Relaxed structures: Fe3Pt

One point defect at a time was put into Fe3Pt: Fe vacancy (site 1 of 2); Pt vacancy. The perfect cell has 32 atoms. Its lattice was held, and the atoms relaxed.

A neutral Fe vacancy (site 1 of 2) in Fe3Pt (Pm-3m), 32-atom cell, spin-polarized, relaxed in PBEsol (VASP):
{"group": "Immm", "cell": {"a": 7.344, "b": 7.344, "c": 14.689}, "sites": [["Fe", "2b", 0, 0.5, 0.5], ["Fe", "2c", 0, 0, 0.5], ["Fe", "2d", 0, 0.5, 0], ["Fe", "4i", 0, 0, 0.2531], ["Fe", "4j", 0, 0.5, 0.2425], ["Fe", "8k", 0.25, 0.25, 0.25], ["Fe", "8m", 0.248, 0, 0.1284], ["Fe", "8m", 0.2491, 0, 0.3824], ["Fe", "8n", 0.2465, 0.2322, 0], ["Pt", "8l", 0, 0.2427, 0.122], ["Pt", "8l", 0, 0.2537, 0.3749]]}
